Relaxed structures: FeCoSn2

In FeCoSn2, every Fe atom was replaced by Cr or Mn. Each began in the structure of FeCoSn2, and the atoms and the lattice relaxed within its symmetry.

FeCoSn2 (P2/m), spin-polarized, relaxed in PBEsol (VASP):
{"group": "P2/m", "cell": {"a": 5.112, "b": 4.259, "c": 9.212, "beta": 90.24}, "sites": [["Co", "1a", 0, 0, 0], ["Co", "2m", 0.2586, 0, 0.7514], ["Fe", "1c", 0, 0, 0.5], ["Fe", "1d", 0.5, 0, 0], ["Fe", "1g", 0.5, 0, 0.5], ["Sn", "2m", 0.243, 0, 0.2502], ["Sn", "2n", 0.2494, 0.5, 0.9135], ["Sn", "2n", 0.2505, 0.5, 0.5875]]}
